Relaxed structures from a DFT study of interstitial Cu in Ga2O3 (C2/m)

They can include metastable forms and reference structures, such as a clean host or a free molecule. Learned potentials proposed many of the starting structures, and made any amorphous part.

A periodic cell (CuGa32O48, charge +1), relaxed in HSE06:
81
Lattice="7.5168 1.5199 -5.6385 -6.1282 7.5993 -0.0024 4.7396 7.5993 5.6432" pbc="T T T"
O 3.426 6.106 -5.285
Ga 5.27 3.03 -4.609
Ga 5.269 6.114 -4.603
O 7.166 3.008 -4.321
O 1.089 7.596 -4.285
Ga 2.082 6.083 -3.989
Ga 2.064 9.117 -3.989
O 4.933 1.505 -3.459
O 4.979 4.573 -3.462
O 4.944 7.632 -3.44
Cu 3.765 11.413 -2.831
O 2.249 12.19 -2.26
O 2.577 3.053 -2.196
O 2.555 6.092 -2.218
O 8.702 7.584 -2.215
O 2.505 9.15 -2.202
Ga 5.438 4.569 -1.695
Ga -0.703 6.071 -1.686
Ga 5.399 7.6 -1.672
Ga -0.734 9.095 -1.697
Ga 5.632 10.618 -1.485
O 0.288 4.557 -1.392
O 6.39 6.095 -1.364
O 0.279 7.595 -1.401
O 0.226 10.618 -1.371
O 6.479 9.048 -1.333
O 6.48 12.207 -1.334
Ga 2.2 4.578 -1.066
Ga 2.187 7.597 -1.053
Ga 8.378 9.103 -1.053
Ga 2.189 1.54 -1.041
Ga 8.29 6.119 -1.022
Ga 2.084 10.597 -0.952
O 4.101 4.581 -0.382
O -2.045 6.108 -0.383
O 4.076 7.62 -0.364
O -2.036 9.136 -0.352
O 10.22 9.108 -0.371
O 4.112 10.639 -0.369
O 4.084 13.65 -0.406
O 2.054 6.076 0.347
O 2.039 12.156 0.329
O 2.018 3.056 0.353
O -4.08 7.646 0.385
O 8.175 7.586 0.364
O 2.028 9.115 0.364
O 8.157 10.643 0.358
Ga -2.079 10.696 0.927
Ga 3.944 6.101 1.036
Ga -2.161 7.575 1.005
Ga 3.929 9.119 1.048
Ga 3.941 12.156 1.023
Ga 3.927 15.185 1.035
O -0.349 4.645 1.317
O -0.26 7.598 1.343
O -0.222 10.677 1.345
O 5.852 6.101 1.381
O 5.84 9.139 1.376
O 5.844 12.156 1.375
Ga 0.498 3.077 1.468
Ga 0.73 6.095 1.655
Ga 6.833 7.626 1.668
Ga 0.69 9.124 1.676
Ga 6.841 10.647 1.685
Ga 0.737 12.2 1.674
O 3.627 4.545 2.181
O 3.575 7.605 2.2
O -2.241 9.104 2.24
O 3.551 10.645 2.18
O 3.576 13.664 2.18
O 1.146 9.123 3.442
O 1.196 12.189 3.439
O 1.163 15.228 3.444
Ga 4.027 10.648 3.942
Ga 4.048 7.614 3.972
Ga -2.061 12.178 3.967
O 5.025 9.139 4.252
O -1.087 13.699 4.262
Ga 0.859 10.665 4.59
Ga 0.813 13.706 4.588
O 2.71 10.652 5.268

A periodic cell (CuGa32O48, net moment 1 μB), relaxed in HSE06:
81
Lattice="7.5168 1.5199 -5.6385 -6.1282 7.5993 -0.0024 4.7396 7.5993 5.6432" pbc="T T T"
O 3.426 6.109 -5.287
Ga 5.266 3.029 -4.608
Ga 5.265 6.113 -4.601
O 7.16 3.009 -4.322
O 1.088 7.598 -4.284
Ga 2.083 6.083 -3.99
Ga 2.066 9.119 -3.989
O 4.932 1.505 -3.458
O 4.98 4.572 -3.461
O 4.945 7.633 -3.44
Cu 3.764 11.414 -2.832
O 2.245 12.194 -2.254
O 2.577 3.051 -2.199
O 2.556 6.092 -2.218
O 8.702 7.582 -2.217
O 2.503 9.15 -2.2
Ga 5.437 4.572 -1.694
Ga -0.705 6.071 -1.685
Ga 5.396 7.602 -1.67
Ga -0.736 9.093 -1.697
Ga 5.625 10.619 -1.49
O 0.29 4.558 -1.393
O 6.389 6.099 -1.361
O 0.282 7.594 -1.4
O 0.225 10.618 -1.37
O 6.481 9.051 -1.333
O 6.485 12.206 -1.334
Ga 2.202 4.577 -1.069
Ga 2.19 7.596 -1.055
Ga 8.381 9.102 -1.056
Ga 2.191 1.539 -1.041
Ga 8.292 6.119 -1.021
Ga 2.084 10.599 -0.952
O 4.102 4.579 -0.38
O -2.044 6.108 -0.379
O 4.077 7.621 -0.36
O -2.035 9.139 -0.351
O 10.22 9.107 -0.371
O 4.112 10.638 -0.362
O 4.084 13.652 -0.4
O 2.018 3.056 0.345
O 2.053 6.074 0.342
O 2.037 12.157 0.329
O -4.082 7.644 0.381
O 8.174 7.587 0.362
O 2.027 9.116 0.361
O 8.157 10.642 0.354
Ga -2.079 10.696 0.929
Ga 3.94 6.099 1.037
Ga -2.162 7.576 1.004
Ga 3.939 12.157 1.024
Ga 3.925 15.186 1.036
Ga 3.927 9.119 1.051
O -0.352 4.644 1.316
O -0.259 7.595 1.341
O -0.221 10.677 1.346
O 5.848 6.101 1.381
O 5.839 9.138 1.376
O 5.842 12.157 1.374
Ga 0.504 3.075 1.473
Ga 0.734 6.092 1.652
Ga 6.835 7.625 1.667
Ga 0.692 9.123 1.675
Ga 6.842 10.647 1.682
Ga 0.738 12.203 1.675
O 3.629 4.545 2.182
O 3.574 7.604 2.2
O -2.24 9.101 2.234
O 3.553 10.645 2.181
O 3.577 13.666 2.181
O 1.147 9.123 3.442
O 1.196 12.19 3.44
O 1.164 15.229 3.442
Ga 4.027 10.647 3.944
Ga 4.047 7.612 3.971
Ga -2.064 12.175 3.969
O 5.027 9.138 4.252
O -1.086 13.697 4.263
Ga 0.863 10.666 4.589
Ga 0.816 13.708 4.586
O 2.711 10.652 5.27

A periodic cell (CuGa32O48, charge +3, net moment 2 μB), relaxed in DD-RSH-CAM:
81
Lattice="7.5168 1.5199 -5.6385 -6.1282 7.5993 -0.0024 4.7396 7.5993 5.6432" pbc="T T T"
Ga 5.41 3.027 -4.609
Ga 5.318 6.054 -4.494
O 7.302 2.956 -4.234
O 1.143 7.418 -4.229
Ga 8.248 4.514 -3.971
Ga 2.152 9.017 -3.938
O 5.047 1.495 -3.443
O 5.054 4.511 -3.45
O 5.023 7.585 -3.389
Cu 0.95 6.061 -2.895
O 2.518 3.05 -2.171
O 8.71 7.557 -2.16
O 2.524 9.05 -2.163
O 2.59 12.168 -2.186
O 2.567 6.068 -2.081
Ga 5.479 4.508 -1.677
Ga -0.634 9.071 -1.678
Ga 5.473 7.604 -1.631
Ga 5.495 10.659 -1.628
O 0.334 4.685 -1.516
Ga -0.957 6.04 -1.51
O 0.306 7.43 -1.521
O 6.409 6.054 -1.369
O 6.46 9.129 -1.36
O 0.336 10.588 -1.359
O 6.345 12.309 -1.28
Ga 2.241 10.601 -1.07
Ga 2.235 1.497 -1.029
Ga 8.252 6.059 -1.022
Ga 8.351 9.127 -1.044
Ga 2.319 4.533 -0.943
Ga 2.303 7.588 -0.923
O 4.168 4.526 -0.376
O -1.987 9.06 -0.38
O 10.25 9.087 -0.351
O 4.124 10.64 -0.358
O 4.168 7.606 -0.309
O 4.217 13.661 -0.29
O -2.118 6.062 -0.223
Ga 6.426 13.615 0.243
O 8.237 13.616 0.201
O 2.07 3.007 0.349
O 8.238 10.667 0.347
O 2.092 6.086 0.42
O 8.184 7.548 0.387
O -4.08 7.55 0.375
O 2.093 9.088 0.388
O 2.067 12.175 0.358
Ga 3.998 6.097 1.011
Ga -2.126 10.577 0.965
Ga 3.873 12.065 1.014
Ga 3.871 15.242 1.014
Ga -2.187 7.589 1.131
Ga 4.011 9.1 1.088
O -0.242 4.526 1.339
O -0.248 7.562 1.332
O 5.87 6.08 1.399
O 5.925 9.188 1.383
O -0.253 10.623 1.388
O 5.883 12.271 1.434
Ga 0.717 9.091 1.643
Ga 0.704 12.153 1.637
Ga 0.73 6.043 1.692
Ga 6.818 7.622 1.674
Ga 6.952 10.701 1.687
O 3.558 4.531 2.027
O 3.715 7.572 2.244
O -2.455 9.136 2.229
O 3.677 10.623 2.214
O 3.768 13.652 2.251
O 1.139 9.116 3.427
O 1.273 12.185 3.372
O 1.159 15.158 3.449
Ga -2.378 12.132 3.74
Ga 4.094 7.565 4.018
Ga 4.179 10.626 3.968
O 5.083 9.077 4.291
O -1.168 13.504 4.376
Ga 1.041 10.644 4.519
Ga 0.848 13.662 4.566
O 2.835 10.63 5.254

A periodic cell (CuGa32O48, charge +2, net moment 1 μB), relaxed in DD-RSH-CAM:
81
Lattice="7.5168 1.5199 -5.6385 -6.1282 7.5993 -0.0024 4.7396 7.5993 5.6432" pbc="T T T"
O 3.446 6.145 -5.276
Ga 5.246 3.059 -4.628
Ga 5.294 6.128 -4.604
O 7.128 3.054 -4.355
O 1.009 7.487 -4.35
Ga 1.82 9.055 -4.173
Ga 2.086 6.04 -4.009
O 4.987 1.503 -3.477
O 4.953 4.599 -3.479
O 5.015 7.693 -3.432
Cu 3.61 10.267 -2.762
O 2.276 9.126 -2.306
O 2.512 11.956 -2.293
O 2.536 3.043 -2.174
O 2.488 6.081 -2.228
O 8.681 7.549 -2.216
Ga 5.354 4.588 -1.707
Ga -0.709 6.061 -1.699
Ga 5.483 7.594 -1.663
Ga -0.766 9.089 -1.697
Ga 5.756 10.684 -1.455
O 0.272 4.551 -1.384
O 6.436 6.045 -1.418
O 0.248 7.592 -1.389
O 0.146 10.643 -1.391
O 6.516 9.071 -1.337
O 6.517 12.28 -1.323
Ga 2.174 4.571 -1.052
Ga 8.33 6.062 -1.055
Ga 2.155 7.562 -1.055
Ga 8.397 9.088 -1.055
Ga 2.165 1.542 -1.01
Ga 1.929 10.654 -0.886
O 4.141 10.586 -0.494
O 4.063 4.588 -0.376
O -2.047 6.12 -0.378
O 4.073 7.628 -0.437
O 10.219 9.106 -0.397
O 4.06 13.611 -0.421
O -2.051 9.113 -0.328
O 2.041 6.087 0.341
O 2.022 9.142 0.315
O 2.022 12.146 0.324
O 2.039 3.034 0.403
O 8.169 7.563 0.361
O 8.157 10.646 0.357
O -4.119 7.687 0.474
Ga 3.934 6.098 1.02
Ga -2.083 7.584 0.955
Ga 3.963 9.116 0.976
Ga -2.142 10.71 0.997
Ga 3.95 12.15 1.008
Ga 3.862 15.153 1.028
O 5.846 6.11 1.341
O -0.238 10.67 1.328
O 5.851 12.121 1.338
O -0.319 4.6 1.361
O -0.229 7.61 1.352
O 5.861 9.125 1.353
Ga 0.584 3.054 1.568
Ga 0.724 6.081 1.653
Ga 6.832 7.614 1.678
Ga 0.711 9.14 1.67
Ga 6.847 10.626 1.696
Ga 0.693 12.205 1.669
O 3.596 7.622 2.146
O 3.607 10.629 2.127
O 3.647 4.58 2.19
O 3.573 13.634 2.175
O -2.276 9.199 2.294
O 1.113 9.134 3.443
O 1.172 12.21 3.422
O 1.124 15.231 3.469
Ga 4.031 7.628 3.921
Ga 4.028 10.644 3.921
Ga -2.077 12.206 3.968
O 5.01 9.137 4.245
O -1.103 13.727 4.268
Ga 0.885 10.696 4.582
Ga 0.804 13.698 4.584
O 2.699 10.673 5.241

A periodic cell (CuGa32O48, charge +1), relaxed in DD-RSH-CAM:
81
Lattice="7.5168 1.5199 -5.6385 -6.1282 7.5993 -0.0024 4.7396 7.5993 5.6432" pbc="T T T"
O 3.434 6.109 -5.273
Ga 5.275 3.027 -4.614
Ga 5.273 6.116 -4.609
O 7.168 3.013 -4.33
O 1.095 7.597 -4.293
Ga 2.077 6.082 -3.989
Ga 2.054 9.12 -3.99
O 4.977 1.506 -3.457
O 5.025 4.573 -3.466
O 4.989 7.633 -3.441
Cu 3.763 11.414 -2.831
O 2.247 12.187 -2.255
O 2.529 3.052 -2.188
O 2.514 6.091 -2.212
O 8.658 7.582 -2.216
O 2.465 9.153 -2.199
Ga 5.439 4.571 -1.692
Ga -0.699 6.075 -1.683
Ga 5.413 7.599 -1.668
Ga -0.727 9.097 -1.69
Ga 5.634 10.618 -1.505
O 0.278 4.559 -1.381
O 6.388 6.092 -1.356
O 0.275 7.597 -1.386
O 0.22 10.622 -1.359
O 6.475 9.054 -1.323
O 6.478 12.201 -1.326
Ga 2.189 4.578 -1.056
Ga 2.186 7.598 -1.051
Ga 2.179 1.539 -1.031
Ga 8.29 6.113 -1.021
Ga 8.373 9.098 -1.048
Ga 2.077 10.6 -0.947
O 4.093 4.571 -0.388
O -2.053 6.115 -0.39
O 4.074 7.617 -0.376
O -2.043 9.146 -0.359
O 10.213 9.107 -0.385
O 4.116 10.64 -0.384
O 4.081 13.651 -0.415
O 2.045 12.15 0.337
O 2.013 3.054 0.367
O 2.056 6.077 0.359
O -4.079 7.645 0.396
O 8.183 7.58 0.372
O 2.037 9.124 0.369
O 8.167 10.642 0.37
Ga -2.074 10.695 0.925
Ga 3.944 6.097 1.033
Ga -2.161 7.582 1.004
Ga 3.941 9.118 1.038
Ga 3.951 12.156 1.013
Ga 3.931 15.187 1.033
O -0.346 4.64 1.305
O -0.258 7.603 1.336
O -0.218 10.672 1.336
O 5.856 6.098 1.366
O 5.852 9.136 1.364
O 5.854 12.156 1.363
Ga 0.496 3.076 1.488
Ga 0.717 6.095 1.649
Ga 6.829 7.62 1.665
Ga 0.691 9.124 1.673
Ga 6.837 10.647 1.684
Ga 0.729 12.198 1.668
O 3.666 4.542 2.182
O 3.617 7.605 2.194
O -2.243 9.108 2.234
O 3.6 10.643 2.171
O 3.619 13.665 2.176
O 1.103 9.121 3.448
O 1.152 12.189 3.439
O 1.123 15.23 3.446
Ga 4.033 10.649 3.942
Ga 4.053 7.613 3.971
Ga -2.051 12.175 3.971
O 5.015 9.139 4.263
O -1.093 13.698 4.272
Ga 0.855 10.668 4.596
Ga 0.81 13.707 4.589
O 2.702 10.652 5.254

A periodic cell (CuGa32O48, net moment 1 μB), relaxed in DD-RSH-CAM:
81
Lattice="7.5168 1.5199 -5.6385 -6.1282 7.5993 -0.0024 4.7396 7.5993 5.6432" pbc="T T T"
O 3.433 6.108 -5.274
Ga 5.275 3.03 -4.617
Ga 5.273 6.116 -4.61
O 7.167 3.012 -4.329
O 1.093 7.597 -4.292
Ga 2.077 6.083 -3.989
Ga 2.057 9.119 -3.992
O 4.974 1.507 -3.464
O 5.025 4.574 -3.466
O 4.987 7.632 -3.442
Cu 3.763 11.415 -2.832
O 2.533 3.051 -2.189
O 2.516 6.091 -2.213
O 8.66 7.583 -2.215
O 2.469 9.155 -2.2
O 2.238 12.188 -2.248
Ga 5.439 4.572 -1.692
Ga -0.699 6.074 -1.685
Ga 5.405 7.6 -1.666
Ga -0.731 9.097 -1.695
Ga 5.633 10.618 -1.507
O 0.281 4.56 -1.383
O 6.385 6.095 -1.352
O 0.275 7.599 -1.39
O 0.219 10.622 -1.359
O 6.475 9.051 -1.323
O 6.479 12.203 -1.326
Ga 2.192 4.577 -1.059
Ga 2.185 7.599 -1.052
Ga 2.181 1.539 -1.031
Ga 8.288 6.115 -1.019
Ga 8.373 9.099 -1.047
Ga 2.077 10.602 -0.949
O 4.094 4.572 -0.385
O -2.05 6.113 -0.39
O 4.07 7.619 -0.371
O -2.041 9.142 -0.36
O 10.213 9.107 -0.383
O 4.114 10.642 -0.385
O 4.081 13.652 -0.412
O 2.043 12.154 0.339
O 2.016 3.053 0.368
O 2.06 6.075 0.353
O -4.078 7.644 0.392
O 8.18 7.582 0.372
O 2.036 9.122 0.366
O 8.165 10.641 0.371
Ga -2.073 10.693 0.926
Ga 3.946 6.097 1.034
Ga -2.159 7.58 1.002
Ga 3.937 9.119 1.041
Ga 3.948 12.157 1.014
Ga 3.93 15.186 1.031
O -0.346 4.643 1.306
O -0.255 7.599 1.332
O -0.216 10.674 1.336
O 5.855 6.097 1.371
O 5.849 9.136 1.366
O 5.851 12.157 1.364
Ga 0.496 3.077 1.49
Ga 0.725 6.094 1.648
Ga 6.829 7.621 1.667
Ga 0.69 9.123 1.673
Ga 6.835 10.647 1.684
Ga 0.733 12.198 1.674
O 3.662 4.539 2.182
O 3.614 7.604 2.195
O -2.234 9.107 2.228
O 3.596 10.645 2.172
O 3.616 13.664 2.175
O 1.103 9.121 3.447
O 1.155 12.188 3.445
O 1.125 15.23 3.448
Ga 4.034 10.648 3.942
Ga 4.052 7.613 3.971
Ga -2.055 12.176 3.972
O 5.018 9.138 4.262
O -1.092 13.698 4.272
Ga 0.854 10.665 4.598
Ga 0.811 13.708 4.592
O 2.703 10.653 5.254

A periodic cell (CuGa32O48, charge +1), relaxed in HSE06:
81
Lattice="7.5168 1.5199 -5.6385 -6.1282 7.5993 -0.0024 4.7396 7.5993 5.6432" pbc="T T T"
O 3.443 6.119 -5.26
Ga 5.269 3.059 -4.586
Ga 5.319 6.094 -4.577
O 7.166 3.068 -4.306
O 1.04 7.513 -4.314
Ga 1.891 9.079 -4.15
Ga 8.193 4.558 -3.971
Ga 2.104 6.051 -3.97
O 4.983 1.513 -3.44
O 4.94 4.585 -3.43
O 5.018 7.649 -3.435
Cu 3.755 9.891 -2.81
O 2.569 3.037 -2.168
O 2.537 6.077 -2.194
O 8.704 7.59 -2.188
O 2.252 9.084 -2.242
O 2.495 12.124 -2.185
Ga 5.397 4.588 -1.664
Ga -0.697 6.055 -1.672
Ga -0.707 9.108 -1.67
Ga 5.449 7.617 -1.648
Ga 5.625 10.693 -1.47
O 0.302 4.549 -1.36
O 6.411 6.088 -1.364
O 0.218 10.656 -1.352
O 0.257 7.579 -1.35
O 6.477 9.105 -1.313
O 6.477 12.259 -1.306
Ga 2.198 1.518 -1.026
Ga 2.202 4.554 -1.032
Ga 8.322 6.081 -1.041
Ga 2.157 7.559 -1.006
Ga 8.375 9.116 -1.033
Ga 2.073 10.683 -0.929
O 4.078 4.576 -0.351
O -2.026 6.087 -0.361
O 4.071 7.639 -0.387
O 10.224 9.121 -0.356
O 4.072 13.654 -0.359
O -2.028 9.109 -0.335
O 4.11 10.645 -0.344
O 2.055 3.016 0.407
O 2.048 6.077 0.372
O -4.112 7.607 0.36
O 8.161 7.59 0.373
O 2.026 9.143 0.353
O 8.16 10.649 0.381
O 2.025 12.166 0.379
Ga -2.076 7.571 0.949
Ga 3.93 9.135 1.045
Ga -2.158 10.694 1.023
Ga 3.924 6.097 1.054
Ga 3.933 12.156 1.066
Ga 3.879 15.168 1.053
O -0.287 4.567 1.383
O 5.824 6.106 1.381
O -0.22 7.597 1.372
O 5.836 9.132 1.392
O -0.259 10.672 1.37
O 5.843 12.139 1.398
Ga 0.729 6.065 1.685
Ga 6.822 7.615 1.677
Ga 0.706 9.144 1.689
Ga 6.842 10.633 1.706
Ga 0.696 12.199 1.692
O 3.589 4.576 2.215
O 3.558 7.616 2.188
O 3.571 10.638 2.217
O 3.555 13.656 2.213
O -2.255 9.169 2.259
O 1.185 12.198 3.449
O 1.168 15.213 3.443
O 1.146 9.14 3.461
Ga 4.025 7.619 3.957
Ga 4.044 10.638 3.987
Ga -2.104 12.201 3.989
O 5.031 9.12 4.272
O -1.104 13.712 4.263
Ga 0.861 10.687 4.608
Ga 0.806 13.696 4.597
O 2.706 10.661 5.29

A periodic cell (CuGa32O48, charge +2, net moment 1 μB), relaxed in DD-RSH-CAM:
81
Lattice="7.5168 1.5199 -5.6385 -6.1282 7.5993 -0.0024 4.7396 7.5993 5.6432" pbc="T T T"
O 3.434 6.117 -5.246
Ga 5.248 3.01 -4.577
Ga 5.249 6.136 -4.583
O 7.133 2.979 -4.303
O 1.1 7.581 -4.261
Ga 2.052 9.107 -3.979
Ga 2.088 6.074 -3.948
O 4.966 1.491 -3.417
O 5.021 4.576 -3.443
O 4.974 7.649 -3.409
Cu 3.92 11.834 -2.896
O 8.401 4.616 -2.294
O 2.531 6.082 -2.168
O 8.661 7.571 -2.186
O 2.484 9.185 -2.199
O 2.513 3.053 -2.118
Ga 5.434 4.574 -1.674
Ga -0.691 6.074 -1.655
Ga -0.696 9.087 -1.666
Ga 5.412 7.596 -1.643
Ga 5.541 13.709 -1.561
Ga 5.688 10.596 -1.474
O 0.3 7.59 -1.351
O 0.274 4.547 -1.344
O 6.38 6.087 -1.327
O 6.496 9.028 -1.291
O 0.229 10.632 -1.334
O 6.515 12.188 -1.283
Ga 2.21 7.619 -1.054
Ga 2.16 1.528 -0.986
Ga 2.168 4.581 -1.006
Ga 8.275 6.123 -0.988
Ga 8.385 9.081 -1.012
Ga 2.096 10.609 -0.946
O 4.112 10.717 -0.479
O -2.046 6.133 -0.361
O 4.072 7.622 -0.352
O 4.093 13.646 -0.391
O 4.102 4.561 -0.334
O -2.018 9.148 -0.324
O 10.208 9.083 -0.347
O 2.056 12.16 0.332
O 2.07 6.031 0.418
O 8.174 7.561 0.409
O -4.066 7.664 0.427
O 2.067 9.123 0.377
O 8.165 10.632 0.416
O 1.988 2.997 0.493
Ga -1.924 10.668 0.863
Ga -2.16 7.59 1.045
Ga 3.971 12.162 1.016
Ga 3.928 6.08 1.063
Ga 3.942 9.092 1.062
Ga 3.93 15.18 1.077
O -0.385 4.669 1.323
O 5.828 6.067 1.42
O -0.256 7.618 1.385
O 5.839 9.136 1.383
O -0.145 10.662 1.378
O 5.865 12.147 1.399
Ga 0.372 3.071 1.458
Ga 0.704 6.096 1.685
Ga 6.808 7.611 1.694
Ga 0.753 9.105 1.709
Ga 6.84 10.636 1.737
Ga 0.777 12.206 1.696
O 3.608 7.573 2.223
O 3.61 10.637 2.155
O 3.622 13.652 2.204
O 3.626 4.381 2.29
O -2.273 9.149 2.299
O 1.139 9.105 3.486
O 1.179 12.194 3.469
O 1.123 15.238 3.471
Ga 4.019 10.647 3.939
Ga 4.039 7.613 4.006
O 5 9.141 4.284
O -1.064 13.722 4.297
Ga 0.883 10.66 4.623
Ga 0.837 13.715 4.608
O 2.71 10.649 5.276

A periodic cell (CuGa32O48, charge +2, atomic moments summing to 0.9 μB), relaxed in r2SCAN:
81
Lattice="7.5168 1.5199 -5.6385 -6.1282 7.5993 -0.0024 4.7396 7.5993 5.6432" pbc="T T T"
O 3.423 6.115 -5.27
Ga 5.25 3.017 -4.574
Ga 5.247 6.128 -4.576
O 7.14 2.984 -4.283
O 1.091 7.581 -4.25
Ga 2.07 9.105 -3.978
Ga 2.1 6.071 -3.946
O 4.911 1.496 -3.422
O 4.951 4.576 -3.439
O 4.914 7.649 -3.412
Cu 3.901 11.768 -2.863
O 8.402 4.629 -2.281
O 2.595 6.083 -2.174
O 8.725 7.575 -2.185
O 2.554 9.193 -2.203
O 2.589 3.052 -2.139
Ga 5.418 4.576 -1.677
Ga -0.691 6.068 -1.655
Ga 5.398 7.598 -1.652
Ga -0.706 9.083 -1.677
Ga 5.516 13.706 -1.565
Ga 5.669 10.602 -1.459
O 0.293 4.54 -1.353
O 0.316 7.588 -1.37
O 6.383 6.091 -1.326
O 6.501 9.029 -1.309
O 0.233 10.631 -1.347
O 6.521 12.194 -1.292
Ga 2.219 7.616 -1.053
Ga 2.18 1.525 -1.011
Ga 2.19 4.575 -1.017
Ga 8.278 6.131 -0.987
Ga 8.391 9.089 -1.013
Ga 2.098 10.612 -0.95
O 4.107 10.693 -0.427
O 4.09 13.654 -0.367
O 4.108 4.572 -0.318
O -2.032 6.12 -0.345
O 4.082 7.622 -0.333
O -2.013 9.13 -0.322
O 10.223 9.088 -0.324
O 2.045 12.166 0.326
O 2.011 3.006 0.437
O 2.059 6.041 0.393
O 8.162 7.575 0.396
O -4.069 7.658 0.402
O 2.05 9.116 0.361
O 8.153 10.634 0.385
Ga -1.958 10.658 0.879
Ga -2.162 7.582 1.035
Ga 3.95 12.167 1.036
Ga 3.92 6.086 1.06
Ga 3.928 9.102 1.064
Ga 3.923 15.182 1.077
O -0.382 4.669 1.348
Ga 0.417 3.074 1.441
O 5.81 6.069 1.438
O -0.265 7.618 1.389
O 5.824 9.14 1.393
O -0.164 10.667 1.393
O 5.844 12.149 1.412
Ga 0.721 6.102 1.692
Ga 6.813 7.612 1.696
Ga 0.757 9.109 1.715
Ga 6.849 10.639 1.73
Ga 0.78 12.207 1.705
O 3.543 7.577 2.224
O 3.537 10.639 2.168
O 3.559 13.657 2.215
O 3.566 4.379 2.29
O -2.266 9.136 2.293
O 1.206 9.109 3.485
O 1.24 12.19 3.47
O 1.185 15.231 3.461
Ga 4.008 10.644 3.94
Ga 4.026 7.615 3.998
O 5.018 9.139 4.271
O -1.06 13.72 4.278
Ga 0.892 10.66 4.621
Ga 0.842 13.712 4.605
O 2.729 10.65 5.309
